Relaxed structures: AgCl

The outermost plane of Ag on both faces of a (110) film of AgCl was replaced by Cu or Au. The film has 10 atoms in its cell. They relaxed, at the in-plane lattice that an earlier step gave it.

A (110) film of AgCl, about 10 Å thick, relaxed in PBEsol (VASP):
10
Lattice="5.4487 0 0 0 3.8528 0 0 0 20.6999" pbc="T T F"
Cl 0 1.926 6.48
Ag 2.724 1.926 6.689
Ag 0 0 8.332
Cl 2.724 0 8.449
Cl 0 1.926 10.35
Ag 2.724 1.926 10.35
Cl 2.724 0 12.25
Ag 0 0 12.368
Ag 2.724 1.926 14.011
Cl 0 1.926 14.22

A (110) film of AgCl, about 10 Å thick, with Cu for the outermost Ag, relaxed in PBEsol (VASP):
10
Lattice="5.4487 0 0 0 3.8528 0 0 0 20.7481" pbc="T T F"
Cl 0 1.926 6.648
Cu 2.724 1.926 7.328
Ag 0 0 8.348
Cl 2.724 0 8.371
Cl 0 1.926 10.374
Ag 2.724 1.926 10.374
Ag 0 0 12.4
Cl 2.724 0 12.377
Cu 2.724 1.926 13.42
Cl 0 1.926 14.1

A (110) film of AgCl, about 10 Å thick, with Au for the outermost Ag, relaxed in PBEsol (VASP):
10
Lattice="5.4487 0 0 0 3.8528 0 0 0 20.7481" pbc="T T F"
Cl 0 1.926 6.537
Au 2.724 1.926 6.655
Ag 0 0 8.381
Cl 2.724 0 8.49
Cl 0 1.926 10.374
Ag 2.724 1.926 10.374
Cl 2.724 0 12.258
Ag 0 0 12.368
Au 2.724 1.926 14.093
Cl 0 1.926 14.211
